Relaxed structures: Mg3AlGaO6

In Mg3AlGaO6, a fraction x of the Ga atoms was replaced by Sc. Every composition used one cell of 22 atoms with 2 of these sites, and the atoms and the lattice relaxed.

Mg3AlGaO6 (Cm), relaxed in PBEsol (VASP):
{"group": "Cm", "cell": {"a": 5.524, "b": 3.189, "c": 13.695, "beta": 97.73}, "sites": [["Al", "2a", 0.0016, 0, 0.0046], ["Ga", "2a", 0.1359, 0, 0.408], ["Mg", "2a", 0.2389, 0.5, 0.2168], ["Mg", "2a", 0.2643, 0, 0.7927], ["Mg", "2a", 0.3663, 0.5, 0.5991], ["O", "2a", 0.0873, 0, 0.2621], ["O", "2a", 0.1848, 0, 0.5544], ["O", "2a", 0.1905, 0.5, 0.0714], ["O", "2a", 0.3027, 0.5, 0.4084], ["O", "2a", 0.3128, 0, 0.9383], ["O", "2a", 0.4148, 0.5, 0.7443]]}

Mg3AlScO6 (Cm), relaxed in PBEsol (VASP):
{"group": "Cm", "cell": {"a": 5.658, "b": 3.267, "c": 13.848, "beta": 97.83}, "sites": [["Al", "2a", 0.0005, 0, 0.0012], ["Mg", "2a", 0.2364, 0.5, 0.2095], ["Mg", "2a", 0.2646, 0, 0.7936], ["Mg", "2a", 0.3686, 0.5, 0.6057], ["O", "2a", 0.0849, 0, 0.2549], ["O", "2a", 0.1877, 0, 0.563], ["O", "2a", 0.1887, 0.5, 0.0664], ["O", "2a", 0.3035, 0.5, 0.4105], ["O", "2a", 0.3126, 0, 0.9378], ["O", "2a", 0.4165, 0.5, 0.7492], ["Sc", "2a", 0.1361, 0, 0.4083]]}
